Relaxed structures: K2CoTe2

In K2CoTe2, the spins of the Co atoms were started parallel, alternating in sign from one plane of Co to the next, or absent. Indices refer to the conventional cell of the ordered crystal (Ibam). The atoms, the lattice and the sizes of the moments relaxed in each state.

K2CoTe2 (Ibam), spins alternating (010) planes, relaxed in PBEsol (GPAW):
{"group": "Ibam", "cell": {"a": 7.233, "b": 13.891, "c": 6.507}, "sites": [["Co", "4a", 0, 0, 0.25], ["K", "8j", 0.1793, 0.3583, 0.5], ["Te", "8j", 0.1859, 0.1038, 0.5]]}

K2CoTe2 (Ibam), no spin, relaxed in PBEsol (GPAW):
{"group": "Ibam", "cell": {"a": 7.176, "b": 13.722, "c": 6.488}, "sites": [["Co", "4a", 0, 0, 0.25], ["K", "8j", 0.1734, 0.3584, 0.5], ["Te", "8j", 0.1762, 0.101, 0.5]]}
